W3Mo3Al2 (R32)

This crystal was derived from Ta3Mo3Al2 (R32; itself made from Nb3Mo3Al2 by substitution) by replacing Ta by W.

PBEsol: plane-wave DFT (our DFT code), gave the structure
PET-OMat-S: machine-learned potential, relaxed for itself
PBE: plane-wave DFT (VASP), relaxed for itself

Computing times, on virtual CPUs of a shared Intel Xeon (Granite Rapids) server
Method | k-points | One run
PBEsol (our DFT code) | 7×7×7 | 50 s on 1 CPU
PBE (VASP) | 7×7×7 | not given
r2SCAN (our DFT code) | 7×7×7 | 2.1 min on 2 CPUs
PET-OMat-S | n/a | under 1 s on 1 CPU
One run is the wall time to compute the 8-atom cell from scratch, at fixed geometry with those k-points, plus any analysis of its bands, orbitals and charges, which differs between methods.

The density of states is a broadened average over interpolated bands, and can be 20% or more from the value at the Fermi level itself.

data_W3Mo3Al2
_symmetry_space_group_name_H-M 'R32'
_symmetry_Int_Tables_number 155
_cell_length_a 6.981
_cell_length_b 6.981
_cell_length_c 8.549
_cell_angle_alpha 90
_cell_angle_beta 90
_cell_angle_gamma 120
loop_
_atom_site_label
_atom_site_fract_x
_atom_site_fract_y
_atom_site_fract_z
Al1 0 0 0.2481
Mo1 0 0.2514 0
W1 0 0.7515 0.5

Property | PBEsol | PET-OMat-S | PBE
Formation energy (eV/atom) | −0.162 | −0.111 | −0.156
Volume per atom (Å³) | 15.03 | 15.46 | 15.39
Bulk modulus (GPa) | 254 | 227 | n/a
Density of states at E_F (states/eV per atom) | 0.44 | n/a | 0.45
Shear modulus (GPa) | 140 | 111 | n/a
Debye temperature from elasticity (K) | 451 | 405 | n/a
Highest phonon at Γ (cm⁻¹) | 354 | 342 | n/a

It has no band gap in PBEsol, and the states at the Fermi level are mainly Mo d and W d. The force field EAM disagrees on the volume per atom, giving 16.55 Å³.

At 0 K, PBEsol finds no imaginary vibration at the zone centre.